Relaxed structures: Y2Sc5N7

In Y2Sc5N7, one Y atom in 4 was replaced by Zr or Pb. All runs used one cell of 28 atoms, in which the atoms and the lattice relaxed.

Y2Sc5N7 (Immm), relaxed in r2SCAN:
{"group": "Immm", "cell": {"a": 3.258, "b": 4.639, "c": 22.879}, "sites": [["N", "2d", 0, 0.5, 0], ["N", "4j", 0, 0.5, 0.1413], ["N", "4j", 0, 0.5, 0.2813], ["N", "4j", 0, 0.5, 0.4324], ["Sc", "2a", 0, 0, 0], ["Sc", "4i", 0, 0, 0.285], ["Sc", "4i", 0, 0, 0.4308], ["Y", "4i", 0, 0, 0.1423]]}

Y2Sc5N7 (Immm), relaxed in HSE06:
{"group": "Immm", "cell": {"a": 3.25, "b": 4.63, "c": 22.818}, "sites": [["N", "2d", 0, 0.5, 0], ["N", "4j", 0, 0.5, 0.1413], ["N", "4j", 0, 0.5, 0.2813], ["N", "4j", 0, 0.5, 0.4324], ["Sc", "2a", 0, 0, 0], ["Sc", "4i", 0, 0, 0.2851], ["Sc", "4i", 0, 0, 0.4308], ["Y", "4i", 0, 0, 0.1423]]}

Zr substituting for Y in Y2Sc5N7 (Immm), 1 in 4, relaxed in r2SCAN:
28
Lattice="3.2462 4.6037 0 3.2463 -4.6038 0 1.6231 2.3019 -11.3643" pbc="T T T"
Sc 4.869 2.302 -11.355
N 4.869 -0.011 -11.348
N 4.87 4.615 -11.348
Sc 3.246 0 -9.78
Sc 3.246 4.604 -9.78
N 3.301 2.302 -9.749
N 6.438 2.302 -9.749
N 4.87 0.073 -8.15
Y 1.623 2.302 -8.124
Zr 4.869 2.302 -8.134
N 4.869 4.531 -8.15
Sc 3.246 0 -6.493
N 3.302 2.302 -6.481
N 6.437 2.302 -6.481
Sc 3.246 4.604 -6.493
N 1.624 0.016 -4.983
N 4.869 -0.016 -4.983
Sc 1.623 2.302 -4.874
Sc 4.869 2.302 -4.894
N 3.252 -2.301 -3.242
Y 3.246 0 -3.236
N 3.241 2.301 -3.242
Y 3.246 4.604 -3.239
Sc 1.623 2.302 -1.567
Sc 4.869 2.302 -1.568
N 1.619 -0.002 -1.509
N 4.874 0.001 -1.509
Sc 0 0 -0.001

Zr substituting for Y in Y2Sc5N7 (Immm), 1 in 4, relaxed in PBEsol:
28
Lattice="3.2227 4.5704 0 3.2228 -4.5705 0 1.6114 2.2852 -11.2808" pbc="T T T"
N 4.834 -0.01 -11.264
Sc 1.611 2.285 -11.278
Sc 4.834 2.285 -11.271
N 4.834 4.58 -11.264
Sc 3.223 0 -9.707
N 3.276 2.285 -9.68
N 6.393 2.285 -9.68
Sc 3.223 4.57 -9.707
N 4.834 0.069 -8.089
Y 1.611 2.285 -8.064
Zr 4.834 2.285 -8.073
N 4.834 4.501 -8.089
Sc 3.223 0 -6.448
N 3.277 2.285 -6.432
N 6.392 2.285 -6.432
Sc 3.223 4.57 -6.449
N 1.612 0.014 -4.946
N 4.834 -0.015 -4.946
Sc 4.834 2.285 -4.854
Sc 1.611 2.285 -4.84
N 3.228 -2.285 -3.218
Y 3.223 0 -3.213
N 3.218 2.285 -3.218
Y 3.223 4.57 -3.215
Sc 1.611 2.285 -1.557
Sc 4.834 2.285 -1.558
N 1.607 -0.001 -1.499
N 4.838 0.001 -1.499

Pb substituting for Y in Y2Sc5N7 (Immm), 1 in 4, relaxed in r2SCAN:
28
Lattice="3.2586 4.6316 0 3.2586 -4.6316 0 1.6293 2.3158 -11.5067" pbc="T T T"
N 4.888 0.012 -11.492
N 4.888 4.62 -11.492
Sc 3.259 0 -9.954
N 3.227 2.316 -10.015
N 6.549 2.316 -10.015
Sc 3.259 4.632 -9.954
N 4.888 -0.053 -8.25
Y 1.629 2.316 -8.233
Pb 4.888 2.316 -8.239
N 4.888 4.685 -8.25
Sc 3.259 0 -6.533
Sc 3.259 4.632 -6.533
N 3.222 2.316 -6.403
N 6.554 2.316 -6.403
N 1.629 -0.018 -5.039
N 4.888 0.018 -5.039
Sc 1.629 2.316 -4.926
Sc 4.888 2.316 -4.943
Y 3.259 0 -3.267
Y 3.259 4.632 -3.27
N 3.262 -2.316 -3.226
N 3.255 2.316 -3.226
N 1.628 -0.001 -1.568
N 4.889 0.001 -1.568
Sc 1.629 2.316 -1.611
Sc 4.888 2.316 -1.611
Sc 3.259 0 -0.011
Sc 3.259 4.632 -0.023

Pb substituting for Y in Y2Sc5N7 (Immm), 1 in 4, relaxed in PBEsol:
28
Lattice="3.2315 4.5824 0 3.2315 -4.5824 0 1.6158 2.2912 -11.3889" pbc="T T T"
N 4.848 0.003 -11.372
N 4.847 4.579 -11.372
Sc 3.232 0 -9.851
N 3.22 2.291 -9.867
N 6.475 2.291 -9.867
Sc 3.232 4.582 -9.851
N 4.847 -0.009 -8.164
N 4.848 4.591 -8.164
Y 1.616 2.291 -8.145
Pb 4.847 2.291 -8.145
Sc 3.232 0 -6.466
Sc 3.232 4.582 -6.466
N 3.218 2.291 -6.394
N 6.477 2.291 -6.394
N 1.616 -0.006 -4.989
N 4.848 0.006 -4.989
Sc 1.616 2.291 -4.866
Sc 4.847 2.291 -4.871
N 3.234 -2.291 -3.226
Y 3.232 0 -3.233
N 3.229 2.291 -3.226
Y 3.232 4.582 -3.234
Sc 1.616 2.291 -1.593
Sc 4.847 2.291 -1.592
N 1.614 -0.001 -1.533
N 4.849 0.001 -1.533
Sc 3.232 0 -0.018
Sc 3.232 4.582 -0.023
